Computed properties of Mo2S2SeTe (P21/m)

This crystal was built from Pt2S2SeTe (P21/m; itself made from PtSe2 by substitution) by replacing Pt by Mo.

We optimised the atoms and lattice with plane-wave PBEsol in VASP, keeping the symmetry. For comparison we relaxed it with the machine-learned potential PET-OMat-S.

Computing times, on virtual CPUs of a shared Intel Xeon server
Method | k-points | One run
PBEsol (VASP) | 6×9×3 | 3.2 min on 2 CPUs
HSE06 (VASP) | 4×5×2 | 17 min on 16 CPUs
PET-OMat-S | n/a | under 1 s on 1 CPU
One run is the wall time to compute the 12-atom cell from scratch, at fixed geometry with those k-points, plus any analysis of its bands, orbitals and charges, which differs between methods.

The cell's proportions changed by 52% as it relaxed. The formation energy's elemental references include the S8 molecule. Optical values are for the mean permittivity over polarisations, from direct transitions, broadened by 0.1 eV or more, and lack excitons, local fields and phonons. They have a k-mesh of their own (8×12×4), which can leave them a few per cent off. Free electrons have Gaussian fillings of 0.2 eV here, and an assumed damping of 0.1 eV. In tests on known metals, the reflectance of orange or red light was typically 5 points off, but up to 30 in coloured ones such as copper and gold. In tests on known crystals, the index and extinction at 193 nm were typically 0.1 off, and at times 0.6. The density of states is a broadened average over interpolated bands, and can be 20% or more from the value at the Fermi level itself.

data_Mo2S2SeTe
_symmetry_space_group_name_H-M 'P21/m'
_symmetry_Int_Tables_number 11
_cell_length_a 6.55
_cell_length_b 3.177
_cell_length_c 12.119
_cell_angle_alpha 90
_cell_angle_beta 90
_cell_angle_gamma 90
loop_
_atom_site_label
_atom_site_fract_x
_atom_site_fract_y
_atom_site_fract_z
S1 0.2547 0.25 0.703
S2 0.2667 0.25 0.2181
Se1 0.2203 0.75 0.4671
Te1 0.7595 0.25 0.034
Mo1 0.0065 0.75 0.6505
Mo2 0.0189 0.75 0.1668

At 0 K, PET-OMat-S finds almost no stiffness against one strain.

Property | PBEsol | PET-OMat-S
Formation energy (eV/atom) | −0.665 | −0.621
Volume per atom (Å³) | 21.01 | 24.23
Reflectance at 589 nm (%) | 37.5 | n/a
Refractive index at 589 nm | 3.67 | n/a
Extinction coefficient at 193 nm | 2.09 | n/a
Density of states within 0.4 eV of E_F (states/eV per atom) | 0.31 | n/a

It has no band gap in PBEsol, and the states at the Fermi level are mainly Mo d. r2SCAN in the program VASP has no result, as it relaxes the parent to another structure. r2SCAN in the program GPAW has no result, as it relaxes the parent to another structure.